Relaxed structures: PtSSe

In a sheet of PtSSe, every Pt atom was replaced by Ge, Zr, Sn or W. Each began in the structure of PtSSe, and the atoms and the in-plane lattice relaxed within its symmetry.

A sheet of GeSSe, held on the lattice of PtSSe, relaxed in PBEsol (VASP):
3
Lattice="1.8068 -3.1294 0 1.8068 3.1294 0 0 0 15.4914" pbc="T T F"
Se 0 0 6.331
Ge 1.807 1.043 7.815
S 1.807 -1.043 9.157
